Relaxed structures: Sn4Si4C3Ge5

In Sn4Si4C3Ge5, one Si atom in 8 (site 1 of 4) was replaced by Ga or Sb. All runs used one cell of 32 atoms, in which the atoms and the lattice relaxed.

Sn4Si4C3Ge5 (P1), relaxed in r2SCAN:
32
Lattice="0 -7.5931 0.0001 8.3736 -1.8982 0.0038 0.4452 1.8981 9.9544" pbc="T T T"
Sn 8.206 -5.696 0.276
Sn 8.206 -1.899 0.276
Ge 1.493 -5.696 0.531
Ge 1.493 -1.899 0.531
Sn 5.309 -7.593 1.292
Sn 5.309 -3.796 1.292
C 6.527 -5.695 1.75
C 6.527 -1.898 1.75
C 3.503 -7.593 2.62
Si 2.578 -5.695 2.563
C 3.503 -3.796 2.62
Si 2.578 -1.898 2.563
Si 7.453 -5.695 3.438
Si 7.453 -1.898 3.438
Ge 0.512 -5.695 3.861
Ge 0.512 -1.898 3.861
Sn 4.296 -7.594 4.661
Sn 4.296 -3.797 4.661
Ge 5.898 -5.696 5.284
Ge 5.898 -1.899 5.284
Si 1.09 -5.695 6.201
Si 1.09 -1.898 6.201
Ge 2.468 -3.796 6.471
Ge 2.468 0 6.471
Si 6.367 -5.694 7.673
Si 6.367 -1.898 7.673
Ge 7.732 -7.593 7.817
Ge 7.732 -3.796 7.817
Sn 3.826 -3.796 8.73
Sn 3.826 0 8.73
C 5.052 -5.694 9.035
C 5.052 -1.898 9.035

Sn4Si4C3Ge5 (P1), relaxed in HSE06:
32
Lattice="0.0001 -7.5779 0.0003 8.361 -1.8946 0.001 0.4412 1.8941 9.9396" pbc="T T T"
Sn 8.187 -5.684 0.281
Sn 8.187 -1.895 0.281
Ge 1.487 -5.684 0.524
Ge 1.487 -1.895 0.524
Sn 5.303 -7.578 1.285
Sn 5.303 -3.789 1.285
C 6.508 -5.683 1.738
C 6.508 -1.894 1.738
C 3.51 -7.577 2.613
Si 2.574 -5.683 2.555
C 3.51 -3.788 2.613
Si 2.574 -1.894 2.555
Si 7.437 -5.683 3.425
Si 7.437 -1.894 3.425
Ge 0.51 -5.683 3.854
Ge 0.51 -1.894 3.854
Sn 4.292 -7.58 4.649
Sn 4.292 -3.791 4.649
Ge 5.883 -5.686 5.274
Ge 5.883 -1.897 5.274
Si 1.087 -5.683 6.194
Si 1.087 -1.894 6.194
Ge 2.471 -3.789 6.46
Ge 2.471 0 6.459
Si 6.35 -5.684 7.666
Si 6.35 -1.895 7.666
Ge 7.717 -7.578 7.808
Ge 7.717 -3.789 7.808
Sn 3.824 -3.789 8.718
Sn 3.824 0 8.717
C 5.038 -5.684 9.03
C 5.037 -1.895 9.03

Sn4Si4C3Ge5 (P1), relaxed in HSE03:
32
Lattice="0 -7.5827 0.0002 8.3744 -1.8957 0.0021 0.4432 1.8954 9.9531" pbc="T T T"
Sn 8.2 -5.688 0.283
Sn 8.2 -1.896 0.283
Ge 1.491 -5.688 0.531
Ge 1.491 -1.896 0.531
Sn 5.31 -7.583 1.289
Sn 5.31 -3.791 1.289
C 6.519 -5.687 1.742
C 6.519 -1.896 1.742
C 3.514 -7.582 2.615
Si 2.588 -5.687 2.561
C 3.514 -3.791 2.615
Si 2.588 -1.895 2.561
Si 7.45 -5.687 3.427
Si 7.45 -1.896 3.427
Ge 0.514 -5.687 3.854
Ge 0.514 -1.896 3.854
Sn 4.295 -7.584 4.653
Sn 4.295 -3.793 4.653
Ge 5.899 -5.688 5.284
Ge 5.899 -1.897 5.284
Si 1.086 -5.687 6.199
Si 1.086 -1.895 6.199
Ge 2.472 -3.791 6.469
Ge 2.472 0 6.469
Si 6.359 -5.687 7.68
Si 6.359 -1.896 7.68
Ge 7.73 -7.583 7.819
Ge 7.73 -3.791 7.819
Sn 3.829 -3.791 8.731
Sn 3.829 0 8.731
C 5.046 -5.687 9.043
C 5.046 -1.896 9.043

Ga substituting for Si (site 1 of 4) in Sn4Si4C3Ge5 (P1), 1 in 8, relaxed in r2SCAN:
32
Lattice="0.0006 -7.5373 0.0007 8.4547 -1.885 0.0118 0.4586 1.8834 9.9845" pbc="T T T"
Sn 8.238 -5.667 0.279
Sn 8.285 -1.87 0.272
Ge 1.532 -5.637 0.514
Ge 1.515 -1.897 0.531
Sn 5.366 -7.57 1.308
Sn 5.37 -3.737 1.303
C 6.57 -5.653 1.77
C 6.64 -1.884 1.753
C 3.594 -7.69 2.633
Ga 2.594 -5.654 2.615
C 3.598 -3.617 2.626
Si 2.652 -1.888 2.556
Si 7.503 -5.651 3.467
Si 7.533 -1.889 3.463
Ge 0.487 -5.647 3.903
Ge 0.545 -1.891 3.861
Sn 4.308 -3.728 4.673
Sn 4.33 -0.046 4.675
Ge 5.929 -5.64 5.296
Ge 6.001 -1.9 5.338
Si 1.082 -5.653 6.226
Si 1.094 -1.886 6.217
Ge 2.486 -3.771 6.486
Ge 2.489 0.001 6.486
Si 6.415 -5.656 7.699
Si 6.439 -1.883 7.718
Ge 7.806 -3.773 7.841
Ge 7.812 -7.534 7.857
Sn 3.87 -3.765 8.738
Sn 3.864 -0.005 8.747
C 5.104 -5.656 9.066
C 5.111 -1.882 9.064

Ga substituting for Si (site 1 of 4) in Sn4Si4C3Ge5 (P1), 1 in 8, relaxed in PBEsol (doubtful: it relaxed to a cell whose proportions differ from the given one's by over 8%):
32
Lattice="0.0005 -7.4966 0.0006 8.4439 -1.8747 0.0092 0.4551 1.8733 9.9665" pbc="T T T"
Sn 8.212 -5.641 0.285
Sn 8.263 -1.853 0.274
Ge 1.536 -5.604 0.54
Ge 1.508 -1.888 0.538
Sn 5.354 -7.528 1.297
Sn 5.359 -3.718 1.293
C 6.614 -1.875 1.741
C 6.543 -5.622 1.762
C 3.594 -7.642 2.626
Ga 2.633 -5.623 2.629
C 3.598 -3.603 2.617
Si 2.664 -1.878 2.555
Si 7.488 -5.619 3.445
Si 7.523 -1.879 3.435
Ge 0.55 -1.882 3.833
Ge 0.496 -5.615 3.868
Sn 4.309 -3.7 4.662
Sn 4.337 -0.055 4.663
Ge 5.936 -5.608 5.293
Ge 6.028 -1.894 5.338
Si 1.066 -5.624 6.196
Si 1.078 -1.874 6.193
Ge 2.48 -3.751 6.468
Ge 2.487 0.001 6.466
Si 6.389 -5.625 7.695
Si 6.418 -1.874 7.721
Ge 7.798 -7.491 7.84
Ge 7.792 -3.755 7.826
Sn 3.855 -3.745 8.724
Sn 3.853 -0.005 8.732
C 5.082 -5.625 9.062
C 5.089 -1.873 9.06

Ga substituting for Si (site 1 of 4) in Sn4Si4C3Ge5 (P1), 1 in 8, relaxed in HSE06:
32
Lattice="0.0004 -7.5104 0.0005 8.4541 -1.878 0.0121 0.4591 1.8769 9.9754" pbc="T T T"
Sn 8.227 -5.644 0.287
Sn 8.275 -1.86 0.277
Ge 1.533 -5.614 0.516
Ge 1.518 -1.888 0.533
Sn 5.366 -7.543 1.304
Sn 5.37 -3.723 1.3
C 6.631 -1.878 1.743
C 6.56 -5.632 1.761
C 3.607 -7.661 2.63
Ga 2.611 -5.633 2.616
C 3.611 -3.604 2.621
Si 2.663 -1.881 2.554
Si 7.53 -1.883 3.449
Si 7.498 -5.629 3.455
Ge 0.549 -1.885 3.85
Ge 0.488 -5.626 3.892
Sn 4.302 -3.71 4.663
Sn 4.33 -0.051 4.665
Ge 5.93 -5.618 5.294
Ge 6.01 -1.897 5.336
Si 1.077 -5.634 6.217
Si 1.09 -1.879 6.209
Ge 2.489 -3.758 6.481
Ge 2.495 0.001 6.48
Si 6.408 -5.636 7.7
Si 6.432 -1.878 7.721
Ge 7.807 -3.761 7.84
Ge 7.811 -7.508 7.854
Sn 3.872 -3.752 8.732
Sn 3.869 -0.005 8.74
C 5.097 -5.636 9.067
C 5.104 -1.876 9.065

Ga substituting for Si (site 1 of 4) in Sn4Si4C3Ge5 (P1), 1 in 8, relaxed in HSE03:
32
Lattice="0.0005 -7.522 0.0005 8.4645 -1.881 0.0119 0.4594 1.8798 9.9873" pbc="T T T"
Sn 8.237 -5.653 0.287
Sn 8.286 -1.863 0.277
Ge 1.535 -5.622 0.518
Ge 1.519 -1.891 0.534
Sn 5.373 -7.555 1.306
Sn 5.376 -3.728 1.302
C 6.64 -1.881 1.746
C 6.568 -5.641 1.765
C 3.611 -7.674 2.633
Ga 2.615 -5.642 2.62
C 3.615 -3.608 2.624
Si 2.668 -1.884 2.557
Si 7.506 -5.638 3.458
Si 7.539 -1.886 3.452
Ge 0.487 -5.634 3.896
Ge 0.55 -1.888 3.853
Sn 4.307 -3.715 4.668
Sn 4.336 -0.051 4.671
Ge 5.937 -5.626 5.3
Ge 6.019 -1.9 5.343
Si 1.077 -5.642 6.224
Si 1.09 -1.882 6.216
Ge 2.49 -3.764 6.488
Ge 2.496 0.001 6.486
Si 6.415 -5.645 7.71
Si 6.439 -1.881 7.731
Ge 7.815 -3.767 7.848
Ge 7.819 -7.52 7.863
Sn 3.877 -3.758 8.742
Sn 3.874 -0.005 8.75
C 5.104 -5.645 9.077
C 5.111 -1.879 9.076

Sb substituting for Si (site 1 of 4) in Sn4Si4C3Ge5 (P1), 1 in 8, relaxed in r2SCAN:
32
Lattice="0.0055 -7.7796 -0.0018 8.4127 -1.951 -0.0035 0.4377 1.9468 9.9328" pbc="T T T"
Sn 8.204 -5.838 0.276
Sn 8.311 -1.959 0.263
Ge 1.475 -5.803 0.462
Ge 1.479 -1.981 0.496
Sn 5.365 -7.858 1.261
Sn 5.361 -3.825 1.264
C 6.498 -5.832 1.738
C 6.63 -1.958 1.708
Si 2.631 -1.962 2.5
C 3.635 -3.562 2.621
C 3.633 -0.365 2.605
Sb 2.671 -5.812 2.713
Si 7.406 -5.79 3.435
Si 7.483 -1.992 3.425
Ge 0.529 -1.959 3.831
Ge 0.295 -5.81 3.929
Sn 4.343 -0.092 4.649
Sn 4.332 -3.797 4.678
Ge 5.811 -5.828 5.239
Ge 5.972 -1.95 5.321
Si 1.085 -5.829 6.206
Si 1.071 -1.946 6.195
Ge 2.446 -3.878 6.441
Ge 2.446 -0.007 6.413
Si 6.373 -5.843 7.624
Si 6.433 -1.941 7.68
Ge 7.756 -7.763 7.813
Ge 7.729 -3.911 7.791
Sn 3.868 -3.885 8.693
Sn 3.828 -0.01 8.679
C 5.061 -5.851 8.996
C 5.073 -1.934 8.997

Sb substituting for Si (site 1 of 4) in Sn4Si4C3Ge5 (P1), 1 in 8, relaxed in PBEsol (doubtful: it relaxed to a cell whose proportions differ from the given one's by over 8%):
32
Lattice="0.0055 -7.7494 -0.0022 8.3898 -1.9435 -0.0069 0.4326 1.9397 9.9071" pbc="T T T"
Sn 8.166 -5.827 0.286
Sn 8.286 -1.944 0.269
Ge 1.484 -5.777 0.487
Ge 1.466 -1.981 0.492
Sn 5.346 -7.825 1.249
Sn 5.342 -3.812 1.253
C 6.454 -5.808 1.726
C 6.595 -1.95 1.69
Si 2.637 -1.956 2.488
C 3.629 -3.557 2.609
C 3.621 -0.35 2.589
Sb 2.696 -5.795 2.737
Si 7.372 -5.761 3.412
Si 7.465 -1.99 3.389
Ge 0.534 -1.956 3.799
Ge 0.289 -5.784 3.897
Sn 4.343 -0.112 4.629
Sn 4.329 -3.76 4.662
Ge 5.795 -5.805 5.23
Ge 6.006 -1.941 5.319
Si 1.075 -5.808 6.174
Si 1.051 -1.936 6.168
Ge 2.435 -3.859 6.418
Ge 2.44 -0.01 6.387
Si 6.336 -5.822 7.61
Si 6.413 -1.93 7.683
Ge 7.736 -7.724 7.792
Ge 7.7 -3.901 7.773
Sn 3.855 -3.868 8.671
Sn 3.817 -0.009 8.654
C 5.03 -5.828 8.981
C 5.043 -1.924 8.983

Sb substituting for Si (site 1 of 4) in Sn4Si4C3Ge5 (P1), 1 in 8, relaxed in HSE06:
32
Lattice="0.0049 -7.7591 -0.0016 8.3993 -1.9453 -0.0061 0.434 1.9414 9.9176" pbc="T T T"
Sn 8.189 -5.823 0.284
Sn 8.292 -1.951 0.269
Ge 1.475 -5.789 0.47
Ge 1.475 -1.974 0.496
Sn 5.353 -7.834 1.257
Sn 5.349 -3.817 1.259
C 6.478 -5.817 1.725
C 6.608 -1.952 1.694
Si 2.636 -1.954 2.496
C 3.633 -3.563 2.612
C 3.628 -0.346 2.597
Sb 2.677 -5.798 2.714
Si 7.389 -5.773 3.42
Si 7.468 -1.989 3.406
Ge 0.532 -1.954 3.817
Ge 0.296 -5.796 3.914
Sn 4.339 -0.097 4.634
Sn 4.323 -3.782 4.662
Ge 5.796 -5.811 5.229
Ge 5.969 -1.946 5.313
Si 1.082 -5.816 6.192
Si 1.064 -1.94 6.184
Ge 2.445 -3.867 6.428
Ge 2.449 -0.009 6.4
Si 6.353 -5.828 7.617
Si 6.416 -1.936 7.677
Ge 7.743 -7.741 7.803
Ge 7.715 -3.901 7.786
Sn 3.861 -3.875 8.681
Sn 3.823 -0.009 8.668
C 5.043 -5.834 8.989
C 5.055 -1.929 8.991

Sb substituting for Si (site 1 of 4) in Sn4Si4C3Ge5 (P1), 1 in 8, relaxed in HSE03:
32
Lattice="0.0054 -7.7698 -0.0018 8.4115 -1.9485 -0.0057 0.4351 1.9444 9.93" pbc="T T T"
Sn 8.2 -5.832 0.285
Sn 8.304 -1.955 0.27
Ge 1.478 -5.797 0.471
Ge 1.478 -1.977 0.498
Sn 5.361 -7.846 1.258
Sn 5.358 -3.823 1.261
C 6.488 -5.825 1.728
C 6.619 -1.955 1.697
Si 2.642 -1.958 2.498
C 3.638 -3.567 2.616
C 3.635 -0.35 2.6
Sb 2.682 -5.804 2.719
Si 7.399 -5.781 3.423
Si 7.479 -1.992 3.409
Ge 0.533 -1.957 3.82
Ge 0.295 -5.803 3.918
Sn 4.345 -0.097 4.639
Sn 4.33 -3.785 4.668
Ge 5.805 -5.819 5.236
Ge 5.98 -1.948 5.321
Si 1.083 -5.824 6.199
Si 1.064 -1.943 6.191
Ge 2.447 -3.872 6.436
Ge 2.451 -0.009 6.407
Si 6.363 -5.836 7.627
Si 6.426 -1.938 7.688
Ge 7.755 -7.752 7.813
Ge 7.725 -3.907 7.795
Sn 3.868 -3.881 8.692
Sn 3.83 -0.01 8.679
C 5.052 -5.843 9
C 5.064 -1.932 9.002
